Crystal record: BeHg2ZnS4 (P3m1)

This crystal was modelled from MgHg2ZnS4 (P3m1; itself made from ZnS by substitution) by replacing Mg by Be.

Method
r2SCAN: meta-GGA DFT (our DFT code), gave the structure
HSE06: hybrid DFT (VASP), at the r2SCAN geometry
PBEsol: plane-wave DFT (our DFT code), relaxed for itself

Computing times, on virtual CPUs of a shared AMD EPYC server
Method | k-points | One run
r2SCAN (our DFT code) | 8×8×2 | 32 s on 1 CPU
PBEsol (our DFT code) | 8×8×2 | 22 s on 1 CPU
mBJ (VASP) | 8×8×2 | not given
MS-PBEl (VASP) | 8×8×2 | not given
CAM-B3LYP (VASP) | 4×4×1 | not given
HSE06 (VASP) | 4×4×1 | not given
One run is the wall time to compute the 8-atom cell from scratch, at fixed geometry with those k-points, plus any analysis of its bands, orbitals and charges, which differs between methods.

Spin-orbit coupling is left out of the properties listed below, though the crystal holds Hg. The formation energy's elemental references include the S8 molecule.

Structure
The crystal is trigonal (P3m1). Its primitive cell in POSCAR format:
BeHg2ZnS4
1.0
3.8556 0 0
-1.9278 3.3391 0
0 0 13.175
Be S Zn Hg
1 4 1 2
Direct
0.6667 0.3333 0.7639
0.3333 0.6667 0.1559
0.6667 0.3333 0.4351
0.3333 0.6667 0.7166
0.6667 0.3333 0.9214
0.3333 0.6667 0.982
0.6667 0.3333 0.2477
0.3333 0.6667 0.5275

Properties
Property | r2SCAN | HSE06 | PBEsol
Band gap (eV) | 0.70 | 1.32 | 0.33
Formation energy (eV/atom) | −0.564 | n/a | −0.480
Volume per atom (Å³) | 21.20 | n/a | 20.73
Bulk modulus (GPa) | n/a | n/a | 67

In r2SCAN the gap is direct; the valence edge is mainly S p; the conduction edge is mainly Hg s and S s. CAM-B3LYP typically makes a semiconductor's gap 2.5 eV too wide. The hybrid CAM-B3LYP in the program VASP disagrees on the band gap, giving 4.00 eV.

Stability
At 0 K, r2SCAN finds a vibration that is very soft or unstable, though PBEsol in the program GPAW finds no imaginary vibration at the zone centre.